Relaxed structures: Hf2Zr2S3Se5

The amount of Cl in Hf2Zr2S3Se5 was varied, by putting it in place of one Se atom (site 5 of 5) in cells of 36 and 12 atoms. In each cell the atoms and the lattice relaxed.

Cl substituting for Se (site 5 of 5) in Hf2Zr2S3Se5 (P3m1), 6.67% Cl, spin-polarized, relaxed in PBE+D3(BJ) (VASP):
{"group": "P31m", "cell": {"a": 6.358, "c": 23.829}, "sites": [["Cl", "1a", 0, 0, 0.1858], ["Hf", "3c", 0, 0.3333, 0.0021], ["Hf", "3c", 0, 0.3334, 0.4964], ["S", "1a", 0, 0, 0.4377], ["S", "2b", "1/3", "2/3", 0.4375], ["S", "3c", 0, 0.6667, 0.8143], ["S", "3c", 0, 0.6667, 0.0609], ["Se", "1a", 0, 0, 0.6853], ["Se", "1a", 0, 0, 0.934], ["Se", "2b", "1/3", "2/3", 0.1801], ["Se", "2b", "1/3", "2/3", 0.6853], ["Se", "2b", "1/3", "2/3", 0.934], ["Se", "3c", 0, 0.6667, 0.5645], ["Se", "3c", 0, 0.6713, 0.3179], ["Zr", "3c", 0, 0.3333, 0.7548], ["Zr", "3c", 0, 0.347, 0.2503]]}

Cl substituting for Se (site 5 of 5) in Hf2Zr2S3Se5 (P3m1), 20% Cl, relaxed in PBE+D3(BJ) (VASP):
12
Lattice="3.6456 0 0 -1.8228 3.1572 0 0 0 23.8394" pbc="T T T"
Se 0 2.105 1.57
S 1.823 1.052 4.413
Zr 0 0 5.846
Se 0 2.105 7.511
Se 1.823 1.052 10.383
Hf 0 0 12.014
S 0 2.105 13.431
Se 1.823 1.052 16.269
Zr 0 0 17.882
Cl 0 2.105 19.501
S 1.823 1.052 22.356
Hf 0 0 23.781
